Relaxed structures: PtSSe

In a sheet of PtSSe, every Pt atom was replaced by Zr, Hf or Ta. Each began in the structure of PtSSe, and the atoms and the in-plane lattice relaxed within its symmetry.

A sheet of TaSSe, relaxed in PBEsol (VASP):
3
Lattice="1.6934 2.9331 0 -3.3868 0 0 0 0 15.5823" pbc="T T F"
Se 0 0 6.19
Ta 0 1.955 7.882
S -1.693 0.978 9.371
